BaSr3Br4I4 (I4mm)

BaSr3Br4I4 was built from BaBrI (P4/nmm) by replacing 75% of the Ba by Sr in an ordered pattern.

How was it computed?
Our DFT code relaxed the cell in r2SCAN, with our DFT code's soft PAW datasets, plane waves to 500 eV, Gaussian smearing of 0.02 eV. That geometry also served for the hybrid HSE06 (VASP). A copy was also relaxed with PBEsol (our DFT code) and the machine-learned potential PET-OMat-S.

Computing times, on virtual CPUs of a shared AMD EPYC server
Method | k-points | One run
r2SCAN (our DFT code) | 4×4×4 | 80 s on 1 CPU
PBEsol (our DFT code) | 4×4×4 | 40 s on 1 CPU
TPSS (VASP) | 4×4×4 | not given
TASK (VASP) | 4×4×4 | not given
HSE06 (VASP) | 2×2×2 | not given
PET-OMat-S | n/a | under 1 s on 1 CPU
One run is the wall time to compute the 12-atom cell from scratch, at fixed geometry with those k-points, plus any analysis of its bands, orbitals and charges, which differs between methods.

A machine-learned potential finds that this structure, once disturbed, distorts and gains at least 8 meV per atom. Spin-orbit coupling is left out of the properties listed below, though the crystal holds I. The formation energy's elemental references include the Br2 molecule and the I2 molecule.

What does the calculation predict?
Property | r2SCAN | HSE06 | PBEsol | PET-OMat-S
Band gap (eV) | 4.26 | 4.75 | 3.55 | n/a
Formation energy (eV/atom) | −2.343 | n/a | −2.124 | −2.051
Volume per atom (Å³) | 36.17 | n/a | 34.20 | 36.99
Bulk modulus (GPa) | n/a | n/a | 28 | n/a
Harmonic-mean electron mass (m_e) | 0.491 | n/a | 0.474 | n/a
Long-wavelength refractive index | 1.93 | n/a | 2.06 | n/a

In r2SCAN the gap is direct in this ordered cell; the valence edge is mainly I p and Br p; the conduction edge is mainly Sr d and Ba d.

What is known of its stability?
At 0 K, r2SCAN finds a vibration that is very soft or unstable.

Where are the atoms?
Tetragonal, I4mm (No. 107), with a = 7.163 Å, c = 16.918 Å
Br 8c (0.252, 0.252, 0.2521)
I 4b (0, 1/2, 0.0648), 2a (0, 0, 0.4364), 2a (0, 0, 0.9284)
Sr 4b (0, 1/2, 0.3625), 2a (0, 0, 0.6402)
Ba 2a (0, 0, 0.1319)